Relaxed structures: La2PdPtGa4Al8

In La2PdPtGa4Al8, every Pd atom was replaced by Co, Ni, Ag or Au. Each began in the structure of La2PdPtGa4Al8, and the atoms and the lattice relaxed within its symmetry.

La2PdPtGa4Al8 (I4/mmm), relaxed in PBEsol (our DFT code):
{"group": "I4/mmm", "cell": {"a": 6.038, "c": 16.316}, "sites": [["Al", "16m", 0.2498, 0.2498, 0.4151], ["Ga", "8g", 0, 0.5, 0.1763], ["La", "4e", 0, 0, 0.2502], ["Pd", "2b", 0, 0, 0.5], ["Pt", "2a", 0, 0, 0]]}

La2PdPtGa4Al8 (I4/mmm), relaxed in vdW-DF3-opt1 (Quantum ESPRESSO):
{"group": "I4/mmm", "cell": {"a": 6.064, "c": 16.378}, "sites": [["Al", "16m", 0.2498, 0.2498, 0.4148], ["Ga", "8g", 0, 0.5, 0.1763], ["La", "4e", 0, 0, 0.2502], ["Pd", "2b", 0, 0, 0.5], ["Pt", "2a", 0, 0, 0]]}

La2PdPtGa4Al8 (I4/mmm), relaxed in r2SCAN+rVV10 (our DFT code):
{"group": "I4/mmm", "cell": {"a": 6.049, "c": 16.379}, "sites": [["Al", "16m", 0.2499, 0.2499, 0.4156], ["Ga", "8g", 0, 0.5, 0.176], ["La", "4e", 0, 0, 0.2502], ["Pd", "2b", 0, 0, 0.5], ["Pt", "2a", 0, 0, 0]]}

La2PdPtGa4Al8 (I4/mmm), relaxed in HSE06 (our DFT code):
{"group": "I4/mmm", "cell": {"a": 6.067, "c": 16.436}, "sites": [["Al", "16m", 0.25, 0.25, 0.4159], ["Ga", "8g", 0, 0.5, 0.176], ["La", "4e", 0, 0, 0.2501], ["Pd", "2b", 0, 0, 0.5], ["Pt", "2a", 0, 0, 0]]}

La2CoPtGa4Al8 (I4/mmm), relaxed in PBEsol (our DFT code):
{"group": "I4/mmm", "cell": {"a": 5.963, "c": 16.299}, "sites": [["Al", "16m", 0.2402, 0.2402, 0.4184], ["Co", "2b", 0, 0, 0.5], ["Ga", "8g", 0, 0.5, 0.1761], ["La", "4e", 0, 0, 0.248], ["Pt", "2a", 0, 0, 0]]}

La2CoPtGa4Al8 (I4/mmm), relaxed in vdW-DF3-opt1 (Quantum ESPRESSO):
{"group": "I4/mmm", "cell": {"a": 5.984, "c": 16.352}, "sites": [["Al", "16m", 0.2398, 0.2398, 0.4183], ["Co", "2b", 0, 0, 0.5], ["Ga", "8g", 0, 0.5, 0.1761], ["La", "4e", 0, 0, 0.2476], ["Pt", "2a", 0, 0, 0]]}

La2CoPtGa4Al8 (I4/mmm), relaxed in r2SCAN+rVV10 (our DFT code):
{"group": "I4/mmm", "cell": {"a": 5.981, "c": 16.326}, "sites": [["Al", "16m", 0.24, 0.24, 0.4189], ["Co", "2b", 0, 0, 0.5], ["Ga", "8g", 0, 0.5, 0.1757], ["La", "4e", 0, 0, 0.2479], ["Pt", "2a", 0, 0, 0]]}

La2NiPtGa4Al8 (I4/mmm), relaxed in PBEsol (our DFT code):
{"group": "I4/mmm", "cell": {"a": 5.975, "c": 16.251}, "sites": [["Al", "16m", 0.2428, 0.2428, 0.4172], ["Ga", "8g", 0, 0.5, 0.176], ["La", "4e", 0, 0, 0.2486], ["Ni", "2b", 0, 0, 0.5], ["Pt", "2a", 0, 0, 0]]}

La2NiPtGa4Al8 (I4/mmm), relaxed in vdW-DF3-opt1 (Quantum ESPRESSO):
{"group": "I4/mmm", "cell": {"a": 5.998, "c": 16.304}, "sites": [["Al", "16m", 0.2425, 0.2425, 0.4171], ["Ga", "8g", 0, 0.5, 0.176], ["La", "4e", 0, 0, 0.2483], ["Ni", "2b", 0, 0, 0.5], ["Pt", "2a", 0, 0, 0]]}

La2NiPtGa4Al8 (I4/mmm), relaxed in r2SCAN+rVV10 (our DFT code):
{"group": "I4/mmm", "cell": {"a": 5.985, "c": 16.311}, "sites": [["Al", "16m", 0.2428, 0.2428, 0.4176], ["Ga", "8g", 0, 0.5, 0.1757], ["La", "4e", 0, 0, 0.2484], ["Ni", "2b", 0, 0, 0.5], ["Pt", "2a", 0, 0, 0]]}

La2AgPtGa4Al8 (I4/mmm), relaxed in PBEsol (our DFT code):
{"group": "I4/mmm", "cell": {"a": 6.082, "c": 16.345}, "sites": [["Ag", "2b", 0, 0, 0.5], ["Al", "16m", 0.2451, 0.2451, 0.0868], ["Ga", "8g", 0, 0.5, 0.1761], ["La", "4e", 0, 0, 0.2528], ["Pt", "2a", 0, 0, 0]]}

La2AgPtGa4Al8 (I4/mmm), relaxed in vdW-DF3-opt1 (Quantum ESPRESSO):
{"group": "I4/mmm", "cell": {"a": 6.108, "c": 16.397}, "sites": [["Ag", "2b", 0, 0, 0.5], ["Al", "16m", 0.2452, 0.2452, 0.087], ["Ga", "8g", 0, 0.5, 0.1761], ["La", "4e", 0, 0, 0.2527], ["Pt", "2a", 0, 0, 0]]}

La2AgPtGa4Al8 (I4/mmm), relaxed in r2SCAN+rVV10 (our DFT code):
{"group": "I4/mmm", "cell": {"a": 6.1, "c": 16.372}, "sites": [["Ag", "2b", 0, 0, 0.5], ["Al", "16m", 0.2447, 0.2447, 0.0863], ["Ga", "8g", 0, 0.5, 0.1757], ["La", "4e", 0, 0, 0.253], ["Pt", "2a", 0, 0, 0]]}

La2PtAuGa4Al8 (I4/mmm), relaxed in PBEsol (our DFT code):
{"group": "I4/mmm", "cell": {"a": 6.077, "c": 16.338}, "sites": [["Al", "16m", 0.2456, 0.2456, 0.0865], ["Au", "2b", 0, 0, 0.5], ["Ga", "8g", 0, 0.5, 0.1761], ["La", "4e", 0, 0, 0.2519], ["Pt", "2a", 0, 0, 0]]}

La2PtAuGa4Al8 (I4/mmm), relaxed in vdW-DF3-opt1 (Quantum ESPRESSO):
{"group": "I4/mmm", "cell": {"a": 6.103, "c": 16.396}, "sites": [["Al", "16m", 0.2456, 0.2456, 0.0868], ["Au", "2b", 0, 0, 0.5], ["Ga", "8g", 0, 0.5, 0.1761], ["La", "4e", 0, 0, 0.2521], ["Pt", "2a", 0, 0, 0]]}

La2PtAuGa4Al8 (I4/mmm), relaxed in r2SCAN+rVV10 (our DFT code):
{"group": "I4/mmm", "cell": {"a": 6.09, "c": 16.377}, "sites": [["Al", "16m", 0.2455, 0.2455, 0.086], ["Au", "2b", 0, 0, 0.5], ["Ga", "8g", 0, 0.5, 0.1757], ["La", "4e", 0, 0, 0.252], ["Pt", "2a", 0, 0, 0]]}

La2PtAuGa4Al8 (I4/mmm), relaxed in HSE06 (our DFT code):
{"group": "I4/mmm", "cell": {"a": 6.11, "c": 16.445}, "sites": [["Al", "16m", 0.2452, 0.2452, 0.0857], ["Au", "2b", 0, 0, 0.5], ["Ga", "8g", 0, 0.5, 0.1757], ["La", "4e", 0, 0, 0.2524], ["Pt", "2a", 0, 0, 0]]}
